Relaxed structures: SnSi3Ge4

In SnSi3Ge4, one Si atom in 12 (site 1 of 3) was replaced by Al or Ga. All runs used one cell of 32 atoms, in which the atoms and the lattice relaxed.

SnSi3Ge4 (R3m), relaxed in PBE (GPAW):
{"group": "R3m", "cell": {"a": 4.07, "c": 39.99}, "sites": [["Ge", "3a", 0, 0, 0.1859], ["Ge", "3a", 0, 0, 0.4391], ["Ge", "3a", 0, 0, 0.6928], ["Ge", "3a", 0, 0, 0.9327], ["Si", "3a", 0, 0, 0.2468], ["Si", "3a", 0, 0, 0.5], ["Si", "3a", 0, 0, 0.7531], ["Sn", "3a", 0, 0, 0.9996]]}

Al substituting for Si (site 1 of 3) in SnSi3Ge4 (R3m), 1 in 12, relaxed in PBE (GPAW):
{"group": "R3m", "cell": {"a": 8.118, "c": 40.342}, "sites": [["Al", "3a", 0, 0, 0.7537], ["Ge", "3a", 0, 0, 0.1867], ["Ge", "3a", 0, 0, 0.4392], ["Ge", "3a", 0, 0, 0.6928], ["Ge", "3a", 0, 0, 0.9326], ["Ge", "9b", 0.0012, 0.5006, 0.9322], ["Ge", "9b", 0.1672, 0.3344, 0.519], ["Ge", "9b", 0.1674, 0.3347, 0.0272], ["Ge", "9b", 0.1674, 0.3347, 0.7728], ["Si", "3a", 0, 0, 0.2464], ["Si", "3a", 0, 0, 0.4999], ["Si", "9b", 0.0038, 0.5019, 0.7541], ["Si", "9b", 0.1667, 0.3335, 0.5796], ["Si", "9b", 0.1683, 0.3366, 0.8331], ["Sn", "3a", 0, 0, 0.9993], ["Sn", "9b", 0.1671, 0.3342, 0.3318]]}

Ga substituting for Si (site 1 of 3) in SnSi3Ge4 (R3m), 1 in 12, relaxed in PBE (GPAW):
{"group": "R3m", "cell": {"a": 8.115, "c": 40.328}, "sites": [["Ga", "3a", 0, 0, 0.7542], ["Ge", "3a", 0, 0, 0.1866], ["Ge", "3a", 0, 0, 0.4392], ["Ge", "3a", 0, 0, 0.6934], ["Ge", "3a", 0, 0, 0.9326], ["Ge", "9b", 0.0009, 0.5005, 0.9323], ["Ge", "9b", 0.1672, 0.3343, 0.519], ["Ge", "9b", 0.1673, 0.3346, 0.7728], ["Ge", "9b", 0.1674, 0.3348, 0.0271], ["Si", "3a", 0, 0, 0.2465], ["Si", "3a", 0, 0, 0.4998], ["Si", "9b", 0.0033, 0.5017, 0.7539], ["Si", "9b", 0.1667, 0.3334, 0.5796], ["Si", "9b", 0.1682, 0.3364, 0.833], ["Sn", "3a", 0, 0, 0.9993], ["Sn", "9b", 0.1676, 0.3351, 0.3318]]}
